Relaxed structures: MnSb

Films of MnSb with (11-20) faces were cut to different thicknesses. Each has the bulk's composition, and bare surfaces. The in-plane lattice was held at the bulk's, and all atoms relaxed.

The (11-20) surface of MnSb (P63/mmc), 4.1 Å film, spin-polarized, relaxed in PBE (VASP):
8
Lattice="5.6003 0 0 0 7.089 0 0 0 15.0464" pbc="T T F"
Sb 4.2 1.772 6.143
Sb 1.4 5.317 6.143
Mn 0 0 7.523
Mn 2.8 0 7.523
Mn 0 3.544 7.523
Mn 2.8 3.544 7.523
Sb 1.4 1.772 8.903
Sb 4.2 5.317 8.903

The (11-20) surface of MnSb (P63/mmc), 6.1 Å film, spin-polarized, relaxed in PBE (VASP):
12
Lattice="5.6003 0 0 0 7.089 0 0 0 17.0928" pbc="T T F"
Sb 4.2 1.185 6.468
Sb 1.4 5.904 6.468
Mn 0 3.544 6.608
Mn 2.8 3.544 6.608
Mn 0 0 8.546
Mn 2.8 0 8.546
Sb 1.4 2.288 8.546
Sb 4.2 4.801 8.546
Mn 0 3.544 10.485
Mn 2.8 3.544 10.485
Sb 4.2 1.185 10.625
Sb 1.4 5.904 10.625

The (11-20) surface of MnSb (P63/mmc), 8.2 Å film, spin-polarized, relaxed in PBE (VASP):
16
Lattice="5.6003 0 0 0 7.089 0 0 0 19.1393" pbc="T T F"
Sb 4.2 1.265 6.415
Sb 1.4 5.824 6.415
Mn 0 3.544 6.75
Mn 2.8 3.544 6.75
Mn 0 0 8.377
Mn 2.8 0 8.377
Sb 1.4 2.322 8.687
Sb 4.2 4.767 8.687
Sb 4.2 1.222 10.452
Sb 1.4 5.867 10.452
Mn 0 3.544 10.762
Mn 2.8 3.544 10.762
Mn 0 0 12.389
Mn 2.8 0 12.389
Sb 1.4 2.28 12.725
Sb 4.2 4.809 12.725
